Tetragonal PNbO4 from first principles

This crystal was modelled from BiNbO4 (I41/a) by replacing Bi by P.

The geometry is from r2SCAN (our DFT code, 500 eV cutoff) under symmetry constraints. Values from PBEsol (our DFT code) and the machine-learned potential SevenNet-0 follow a separate relaxation.

Computing times, on virtual CPUs of a shared AMD EPYC server
Method | k-points | One run
r2SCAN (our DFT code) | 9×9×9 | 73 s on 1 CPU
r2SCAN (VASP) | 9×9×9 | not given
PBEsol (our DFT code) | 9×9×9 | 64 s on 1 CPU
r2SCAN+rVV10 (our DFT code) | 9×9×9 | 41 s on 1 CPU
SevenNet-0 | n/a | under 1 s on 1 CPU
One run is the wall time to compute the 12-atom cell from scratch, at fixed geometry with those k-points, plus any analysis of its bands, orbitals and charges, which differs between methods.

An atom moved by 0.9 Å as the cell relaxed, so its bonds may not be those that it was built with. A machine-learned potential finds that this structure, once disturbed, distorts and gains at least 141 meV per atom. The formation energy's elemental references include orthorhombic P. The density of states is a broadened average over interpolated bands, and can be 20% or more from the value at the Fermi level itself.

The crystal is tetragonal (I41/a). Its primitive cell in fractional coordinates:
a, b, c = 6.121, 6.121, 6.121 Å; α, β, γ = 134.17°, 134.17°, 66.82°
O 0.0776 0.2048 0.6234
O 0.6724 0.0452 0.8766
O 0.9548 0.8314 0.6273
O 0.7952 0.4186 0.8727
O 0.5814 0.4542 0.3766
O 0.1686 0.7958 0.1234
O 0.2042 0.3276 0.3727
O 0.5458 0.9224 0.1273
Nb 0.25 0.75 0.5
Nb 0.5 0.5 0
P 0.75 0.25 0.5
P 0 0 0

Property | Method and value
Formation energy (eV/atom) | r2SCAN gives −2.156, PBEsol gives −2.014, SevenNet-0 gives −2.048
Volume per atom (Å³) | r2SCAN gives 9.67, PBEsol gives 9.56, SevenNet-0 gives 9.86
Bulk modulus (GPa) | SevenNet-0 gives 110
Density of states within 0.4 eV of E_F (states/eV per atom) | r2SCAN gives 0.39, PBEsol gives 0.46
Highest phonon at Γ (cm⁻¹) | PBEsol gives 906, SevenNet-0 gives 866

It has no band gap in r2SCAN, and the states at the Fermi level are mainly Nb d.

At 0 K, PBEsol finds it unstable, with imaginary vibration at the zone centre (down to 142i cm⁻¹).